Relaxed structures: Ga3Al2As4Sb

Films of Ga3Al2As4Sb with (010) faces were cut to different thicknesses. Each has the bulk's composition, and bare surfaces. Indices refer to the conventional cell of the ordered crystal (Cm). The in-plane lattice was held at the bulk's, and all atoms relaxed.

Ga3Al2As4Sb (Cm), relaxed in HSE06:
{"group": "Cm", "cell": {"a": 13.545, "b": 4.084, "c": 10.011, "beta": 119.51}, "sites": [["Al", "2a", 0.0973, 0.5, 0.3841], ["Al", "2a", 0.3885, 0, 0.5975], ["As", "2a", 0.2033, 0, 0.0585], ["As", "2a", 0.2968, 0.5, 0.447], ["As", "2a", 0.4028, 0, 0.8529], ["As", "2a", 0.4981, 0.5, 0.242], ["Ga", "2a", 0.0019, 0, 0.9975], ["Ga", "2a", 0.2098, 0, 0.8175], ["Ga", "2a", 0.3022, 0.5, 0.203], ["Sb", "2a", 0.0993, 0.5, 0.6498]]}

Ga3Al2As4Sb (Cm), relaxed in PBEsol:
{"group": "Cm", "cell": {"a": 13.496, "b": 4.077, "c": 9.976, "beta": 119.56}, "sites": [["Al", "2a", 0.097, 0.5, 0.3836], ["Al", "2a", 0.3882, 0, 0.5975], ["As", "2a", 0.2033, 0, 0.0589], ["As", "2a", 0.297, 0.5, 0.4465], ["As", "2a", 0.403, 0, 0.8535], ["As", "2a", 0.4975, 0.5, 0.2413], ["Ga", "2a", 0.0019, 0, 0.9974], ["Ga", "2a", 0.2102, 0, 0.8184], ["Ga", "2a", 0.302, 0.5, 0.2025], ["Sb", "2a", 0.0999, 0.5, 0.6505]]}

The (010) surface of Ga3Al2As4Sb (Cm), 4.1 Å film, relaxed in HSE06:
20
Lattice="12.2508 -0.002 0 -2.7261 9.6323 0 0 0 15.0383" pbc="T T F"
Sb 9.767 5.235 5.948
As 8.318 1.317 6.278
As -1.08 9.139 6.323
As 2.937 3.306 6.381
As 4.236 7.117 6.371
Al 9.983 2.87 7.127
Al -0.817 6.879 7.192
Ga 5.855 8.723 7.247
Ga 4.553 4.885 7.307
Ga 3.189 1.087 7.365
Ga 12.041 0.068 7.732
Ga 7.951 5.902 7.674
Al 6.671 2.062 7.847
Ga 1.093 3.908 7.791
Al 2.495 7.687 7.911
As -0.526 2.302 8.667
As 6.408 4.322 8.715
As 7.7 8.121 8.657
As 0.829 6.134 8.76
Sb 5.005 0.42 9.091

The (010) surface of Ga3Al2As4Sb (Cm), 4.1 Å film, relaxed in PBEsol:
20
Lattice="12.1991 0 0 -2.713 9.5996 0 0 0 15.0383" pbc="T T F"
Sb 9.735 5.218 5.942
As 8.291 1.306 6.251
As 4.225 7.088 6.348
As -1.067 9.112 6.321
As 2.925 3.296 6.38
Al 9.934 2.862 7.148
Al -0.818 6.858 7.221
Ga 5.825 8.694 7.247
Ga 4.53 4.874 7.316
Ga 3.172 1.089 7.383
Ga 11.986 0.074 7.723
Ga 7.915 5.889 7.655
Al 6.638 2.058 7.817
Ga 1.082 3.894 7.791
Al 2.478 7.662 7.89
As -0.518 2.288 8.69
As 6.389 4.312 8.717
As 7.668 8.096 8.658
As 0.835 6.106 8.788
Sb 4.992 0.418 9.096

The (010) surface of Ga3Al2As4Sb (Cm), 4.1 Å film, relaxed in r2SCAN:
20
Lattice="12.2232 0.0016 0 -2.7171 9.6165 0 0 0 15.0383" pbc="T T F"
Sb 9.742 5.231 5.936
As 8.295 1.31 6.286
As -1.071 9.132 6.333
As 2.936 3.302 6.394
As 4.229 7.106 6.381
Al 9.961 2.865 7.118
Al -0.815 6.868 7.186
Ga 5.846 8.707 7.245
Ga 4.545 4.882 7.309
Ga 3.183 1.089 7.374
Ga 12.015 0.075 7.729
Ga 7.936 5.898 7.664
Ga 1.093 3.898 7.793
Al 6.656 2.061 7.853
Al 2.491 7.673 7.92
As 7.689 8.111 8.644
As -0.524 2.297 8.658
As 6.399 4.325 8.705
As 0.825 6.118 8.753
Sb 4.989 0.422 9.102

The (010) surface of Ga3Al2As4Sb (Cm), 6.1 Å film, relaxed in HSE06:
30
Lattice="12.2508 -0.002 0 -2.7261 9.6323 0 0 0 17.0766" pbc="T T F"
Sb 9.49 5.301 6.106
As 8.203 1.386 6.306
As 2.647 3.462 6.31
As 4.115 7.17 6.317
As -1.429 9.194 6.295
Ga 3.076 1.125 6.843
Al 10.047 2.843 6.883
Ga 4.567 4.854 6.919
Al -0.82 6.912 6.88
Ga 5.916 8.704 6.925
Sb 4.97 0.429 8.538
Al 7.186 1.896 8.538
As -0.48 2.305 8.538
Ga 1.536 3.802 8.538
As 6.335 4.252 8.538
Ga 8.358 5.718 8.538
As 0.867 6.22 8.538
Al 3.009 7.504 8.538
As 7.677 8.118 8.538
Ga -2.505 9.534 8.538
Ga 3.076 1.125 10.233
Al 10.047 2.843 10.194
Ga 4.567 4.854 10.158
Al -0.82 6.912 10.196
Ga 5.916 8.704 10.151
As 8.203 1.386 10.771
As 2.647 3.462 10.767
As 4.115 7.17 10.76
As -1.429 9.194 10.782
Sb 9.49 5.301 10.971

The (010) surface of Ga3Al2As4Sb (Cm), 6.1 Å film, relaxed in PBEsol:
30
Lattice="12.1991 0 0 -2.713 9.5996 0 0 0 17.0766" pbc="T T F"
Sb 9.428 5.291 6.104
As 8.159 1.377 6.291
As 2.631 3.456 6.31
As 4.103 7.145 6.305
As -1.434 9.173 6.29
Ga 3.054 1.126 6.866
Al 9.994 2.838 6.902
Ga 4.545 4.839 6.939
Al -0.829 6.893 6.902
Ga 5.889 8.678 6.944
Sb 4.959 0.423 8.538
Al 7.187 1.886 8.538
As -0.464 2.292 8.538
Ga 1.547 3.781 8.538
As 6.323 4.238 8.538
Ga 8.34 5.7 8.538
As 0.876 6.19 8.538
Al 3.027 7.463 8.538
As 7.658 8.093 8.538
Ga -2.473 9.496 8.538
Ga 4.545 4.839 10.137
Ga 5.889 8.678 10.132
Ga 3.054 1.126 10.21
Al 9.994 2.838 10.174
Al -0.829 6.893 10.175
As 8.159 1.377 10.786
As 2.631 3.456 10.767
As 4.103 7.145 10.772
As -1.434 9.173 10.787
Sb 9.428 5.291 10.972

The (010) surface of Ga3Al2As4Sb (Cm), 6.1 Å film, relaxed in r2SCAN:
30
Lattice="12.2232 0.0016 0 -2.7171 9.6165 0 0 0 17.0766" pbc="T T F"
Sb 9.464 5.296 6.1
As 8.189 1.375 6.307
As 2.642 3.461 6.316
As 4.116 7.157 6.32
As -1.425 9.187 6.299
Ga 3.062 1.13 6.846
Al 10.028 2.836 6.873
Ga 4.558 4.848 6.922
Al -0.816 6.904 6.872
Ga 5.909 8.687 6.929
Sb 4.953 0.432 8.538
Al 7.174 1.894 8.538
As -0.482 2.305 8.538
Ga 1.53 3.797 8.538
As 6.325 4.249 8.538
Ga 8.343 5.713 8.538
As 0.86 6.21 8.538
Al 3.003 7.489 8.538
As 7.667 8.107 8.538
Ga -2.497 9.524 8.538
Ga 5.909 8.687 10.148
Ga 3.062 1.13 10.231
Al 10.028 2.836 10.204
Ga 4.558 4.848 10.154
Al -0.816 6.904 10.205
As 8.189 1.375 10.769
As 2.642 3.461 10.761
As 4.116 7.157 10.757
As -1.425 9.187 10.778
Sb 9.464 5.296 10.977

The (010) surface of Ga3Al2As4Sb (Cm), 8.2 Å film, relaxed in HSE06:
40
Lattice="12.2508 -0.002 0 -2.7261 9.6323 0 0 0 19.1149" pbc="T T F"
Sb 9.506 5.298 6.05
As 8.202 1.405 6.296
As 2.627 3.455 6.289
As 4.126 7.175 6.284
As -1.436 9.184 6.301
Ga 3.027 1.138 6.925
Al 9.989 2.876 7.005
Ga 4.493 4.873 7.004
Al -0.884 6.916 6.999
Ga 5.85 8.743 7.036
Ga 8.216 5.78 8.344
Al 7.076 1.949 8.418
Ga 1.459 3.805 8.443
Al 2.918 7.533 8.397
Ga -2.588 9.562 8.454
Sb 4.906 0.443 8.577
As -0.535 2.317 8.625
As 6.252 4.287 8.575
As 0.832 6.218 8.589
As 7.598 8.164 8.612
As 8.321 1.401 10.526
As 2.835 3.349 10.503
Sb 9.668 5.258 10.538
As 4.227 7.132 10.49
As -1.236 9.105 10.54
Al 10.406 2.716 10.718
Ga 4.901 4.745 10.661
Al -0.413 6.767 10.697
Ga 6.222 8.62 10.671
Ga 3.454 0.965 10.771
Ga 11.981 0.056 12.111
Al 6.605 2.099 12.116
Ga 1.087 3.928 12.079
Al 2.5 7.693 12.11
Ga 7.789 5.953 12.19
As -0.636 2.359 12.831
As 6.052 4.366 12.814
As 0.714 6.222 12.819
As 7.389 8.27 12.826
Sb 4.744 0.483 13.065

The (010) surface of Ga3Al2As4Sb (Cm), 8.2 Å film, relaxed in PBEsol:
40
Lattice="12.1991 0 0 -2.713 9.5996 0 0 0 19.1149" pbc="T T F"
Sb 9.446 5.286 6.056
As 8.165 1.396 6.282
As 2.607 3.451 6.294
As 4.12 7.15 6.267
As -1.44 9.16 6.301
Ga 3.002 1.142 6.948
Al 9.935 2.873 7.037
Ga 4.468 4.861 7.024
Al -0.897 6.897 7.032
Ga 5.823 8.716 7.053
Al 7.064 1.941 8.415
Ga 8.184 5.763 8.353
Al 2.923 7.5 8.387
Ga 1.461 3.787 8.453
Ga -2.567 9.526 8.46
Sb 4.889 0.44 8.58
As -0.521 2.304 8.638
As 6.231 4.273 8.581
As 0.84 6.19 8.594
As 7.574 8.139 8.618
As 8.296 1.39 10.521
As 2.831 3.339 10.497
Sb 9.632 5.24 10.535
As 4.222 7.103 10.477
As -1.225 9.072 10.534
Al 10.379 2.7 10.728
Ga 4.889 4.727 10.655
Al -0.392 6.741 10.7
Ga 6.204 8.587 10.662
Ga 3.441 0.963 10.762
Ga 11.924 0.061 12.091
Al 6.559 2.098 12.083
Ga 1.08 3.917 12.062
Al 2.479 7.672 12.078
Ga 7.745 5.942 12.167
As -0.623 2.35 12.848
As 6.016 4.361 12.814
As 0.709 6.196 12.833
As 7.35 8.251 12.821
Sb 4.703 0.487 13.059

The (010) surface of Ga3Al2As4Sb (Cm), 8.2 Å film, relaxed in r2SCAN:
40
Lattice="12.2232 0.0016 0 -2.7171 9.6165 0 0 0 19.1149" pbc="T T F"
Sb 9.475 5.295 6.052
As 8.188 1.394 6.301
As 2.619 3.456 6.299
As 4.128 7.161 6.289
As -1.437 9.177 6.311
Ga 3.012 1.144 6.922
Al 9.975 2.868 6.989
Ga 4.487 4.867 7.002
Al -0.877 6.908 6.986
Ga 5.846 8.725 7.034
Al 7.064 1.949 8.42
Ga 8.201 5.775 8.356
Al 2.913 7.517 8.398
Ga 1.456 3.799 8.451
Ga -2.579 9.549 8.464
Sb 4.891 0.444 8.563
As -0.534 2.314 8.622
As 6.24 4.285 8.57
As 0.828 6.207 8.581
As 7.585 8.154 8.611
As 8.298 1.399 10.534
As 2.832 3.345 10.503
As 4.219 7.123 10.493
As -1.23 9.092 10.545
Sb 9.644 5.253 10.552
Al 10.384 2.709 10.717
Ga 4.891 4.742 10.651
Al -0.407 6.756 10.694
Ga 6.209 8.608 10.664
Ga 3.447 0.966 10.759
Ga 11.957 0.059 12.113
Al 6.593 2.1 12.129
Ga 1.093 3.916 12.081
Al 2.505 7.675 12.125
Ga 7.765 5.953 12.193
As -0.625 2.352 12.826
As 6.033 4.37 12.804
As 0.718 6.201 12.814
As 7.372 8.265 12.816
Sb 4.722 0.486 13.063
